Relaxed structures: MoS2

In a sheet of MoS2, every S atom was replaced by Se or Te. Each began in the structure of MoS2, and the atoms and the in-plane lattice relaxed within its symmetry.

A sheet of MoTe2, relaxed in PBE (GPAW):
3
Lattice="3.5449 0 0 -1.7724 3.07 0 0 0 16.6201" pbc="T T F"
Te 1.772 1.023 6.504
Mo 0 2.047 8.31
Te 1.772 1.023 10.116
